Relaxed structures: ZrTi3Si4

Biaxial strain was applied to ZrTi3Si4 in the (001) plane. Positive strain is tensile. Indices refer to the conventional cell of the ordered crystal (Pm). The atoms and the rest of the lattice relaxed, so that the only stress is the imposed one.

ZrTi3Si4 (Pm), relaxed in r2SCAN (VASP):
{"group": "Pm", "cell": {"a": 5.085, "b": 3.675, "c": 6.653, "beta": 90.64}, "sites": [["Si", "1a", 0.1482, 0, 0.4517], ["Si", "1a", 0.3583, 0, 0.9616], ["Si", "1b", 0.6371, 0.5, 0.0554], ["Si", "1b", 0.8572, 0.5, 0.5308], ["Ti", "1a", 0.6266, 0, 0.3247], ["Ti", "1b", 0.1278, 0.5, 0.1773], ["Ti", "1b", 0.3741, 0.5, 0.6749], ["Zr", "1a", 0.8706, 0, 0.8236]]}

ZrTi3Si4 (Pm), -1% biaxial strain in the (001) plane, relaxed in r2SCAN (VASP):
{"group": "Pm", "cell": {"a": 5.034, "b": 3.638, "c": 6.711, "beta": 90.61}, "sites": [["Si", "1a", 0.1494, 0, 0.4521], ["Si", "1a", 0.3572, 0, 0.9623], ["Si", "1b", 0.6384, 0.5, 0.0551], ["Si", "1b", 0.8559, 0.5, 0.5305], ["Ti", "1a", 0.627, 0, 0.323], ["Ti", "1b", 0.1276, 0.5, 0.1787], ["Ti", "1b", 0.3741, 0.5, 0.6763], ["Zr", "1a", 0.8705, 0, 0.8219]]}

ZrTi3Si4 (Pm), -1% biaxial strain in the (001) plane, relaxed in LDA (GPAW):
{"group": "Pm", "cell": {"a": 4.969, "b": 3.596, "c": 6.607, "beta": 90.64}, "sites": [["Si", "1a", 0.1518, 0, 0.4522], ["Si", "1a", 0.3552, 0, 0.962], ["Si", "1b", 0.6409, 0.5, 0.0557], ["Si", "1b", 0.8533, 0.5, 0.5305], ["Ti", "1a", 0.6276, 0, 0.3226], ["Ti", "1b", 0.1286, 0.5, 0.1787], ["Ti", "1b", 0.3734, 0.5, 0.6769], ["Zr", "1a", 0.8692, 0, 0.8215]]}

ZrTi3Si4 (Pm), -0.5% biaxial strain in the (001) plane, relaxed in r2SCAN (VASP):
{"group": "Pm", "cell": {"a": 5.059, "b": 3.656, "c": 6.681, "beta": 90.62}, "sites": [["Si", "1a", 0.1488, 0, 0.4519], ["Si", "1a", 0.3577, 0, 0.9619], ["Si", "1b", 0.6377, 0.5, 0.0553], ["Si", "1b", 0.8565, 0.5, 0.5307], ["Ti", "1a", 0.6268, 0, 0.3238], ["Ti", "1b", 0.1277, 0.5, 0.178], ["Ti", "1b", 0.3741, 0.5, 0.6756], ["Zr", "1a", 0.8706, 0, 0.8228]]}

ZrTi3Si4 (Pm), -0.5% biaxial strain in the (001) plane, relaxed in LDA (GPAW):
{"group": "Pm", "cell": {"a": 4.994, "b": 3.614, "c": 6.577, "beta": 90.65}, "sites": [["Si", "1a", 0.1513, 0, 0.4519], ["Si", "1a", 0.3558, 0, 0.9615], ["Si", "1b", 0.6402, 0.5, 0.0559], ["Si", "1b", 0.854, 0.5, 0.5307], ["Ti", "1a", 0.6274, 0, 0.3235], ["Ti", "1b", 0.1286, 0.5, 0.1778], ["Ti", "1b", 0.3734, 0.5, 0.6761], ["Zr", "1a", 0.8693, 0, 0.8225]]}

ZrTi3Si4 (Pm), +0.5% biaxial strain in the (001) plane, relaxed in r2SCAN (VASP):
{"group": "Pm", "cell": {"a": 5.11, "b": 3.693, "c": 6.626, "beta": 90.65}, "sites": [["Si", "1a", 0.1478, 0, 0.4515], ["Si", "1a", 0.3587, 0, 0.9613], ["Si", "1b", 0.6365, 0.5, 0.0556], ["Si", "1b", 0.8577, 0.5, 0.5309], ["Ti", "1a", 0.6265, 0, 0.3254], ["Ti", "1b", 0.128, 0.5, 0.1766], ["Ti", "1b", 0.3741, 0.5, 0.6743], ["Zr", "1a", 0.8707, 0, 0.8244]]}

ZrTi3Si4 (Pm), +0.5% biaxial strain in the (001) plane, relaxed in LDA (GPAW):
{"group": "Pm", "cell": {"a": 5.044, "b": 3.651, "c": 6.519, "beta": 90.68}, "sites": [["Si", "1a", 0.1502, 0, 0.4513], ["Si", "1a", 0.3568, 0, 0.9608], ["Si", "1b", 0.639, 0.5, 0.0563], ["Si", "1b", 0.8553, 0.5, 0.531], ["Ti", "1a", 0.6269, 0, 0.3253], ["Ti", "1b", 0.1288, 0.5, 0.1763], ["Ti", "1b", 0.3735, 0.5, 0.6747], ["Zr", "1a", 0.8695, 0, 0.8243]]}

ZrTi3Si4 (Pm), +1% biaxial strain in the (001) plane, relaxed in r2SCAN (VASP):
{"group": "Pm", "cell": {"a": 5.136, "b": 3.711, "c": 6.599, "beta": 90.67}, "sites": [["Si", "1a", 0.1473, 0, 0.4513], ["Si", "1a", 0.3592, 0, 0.9609], ["Si", "1b", 0.6359, 0.5, 0.0557], ["Si", "1b", 0.8583, 0.5, 0.531], ["Ti", "1a", 0.6263, 0, 0.3262], ["Ti", "1b", 0.1282, 0.5, 0.1759], ["Ti", "1b", 0.3741, 0.5, 0.6737], ["Zr", "1a", 0.8707, 0, 0.8252]]}

ZrTi3Si4 (Pm), +1% biaxial strain in the (001) plane, relaxed in LDA (GPAW):
{"group": "Pm", "cell": {"a": 5.069, "b": 3.669, "c": 6.491, "beta": 90.7}, "sites": [["Si", "1a", 0.1498, 0, 0.4511], ["Si", "1a", 0.3573, 0, 0.9604], ["Si", "1b", 0.6384, 0.5, 0.0565], ["Si", "1b", 0.8558, 0.5, 0.5312], ["Ti", "1a", 0.6268, 0, 0.3261], ["Ti", "1b", 0.129, 0.5, 0.1756], ["Ti", "1b", 0.3735, 0.5, 0.6741], ["Zr", "1a", 0.8695, 0, 0.8251]]}

ZrTi3Si4 (Pm), +1% biaxial strain in the (001) plane, other dimensions held, relaxed in r2SCAN (VASP):
{"group": "Pm", "cell": {"a": 5.136, "b": 3.711, "c": 6.653, "beta": 90.65}, "sites": [["Si", "1a", 0.1476, 0, 0.4515], ["Si", "1a", 0.3589, 0, 0.9612], ["Si", "1b", 0.6364, 0.5, 0.0555], ["Si", "1b", 0.8578, 0.5, 0.5311], ["Ti", "1a", 0.6265, 0, 0.3254], ["Ti", "1b", 0.128, 0.5, 0.1766], ["Ti", "1b", 0.374, 0.5, 0.6743], ["Zr", "1a", 0.8707, 0, 0.8245]]}

ZrTi3Si4 (Pm), +1% biaxial strain in the (001) plane, other dimensions held, relaxed in LDA (GPAW):
{"group": "Pm", "cell": {"a": 5.069, "b": 3.669, "c": 6.547, "beta": 90.68}, "sites": [["Si", "1a", 0.1501, 0, 0.4514], ["Si", "1a", 0.3569, 0, 0.9607], ["Si", "1b", 0.6389, 0.5, 0.0562], ["Si", "1b", 0.8553, 0.5, 0.5312], ["Ti", "1a", 0.627, 0, 0.3252], ["Ti", "1b", 0.1289, 0.5, 0.1763], ["Ti", "1b", 0.3734, 0.5, 0.6747], ["Zr", "1a", 0.8695, 0, 0.8243]]}
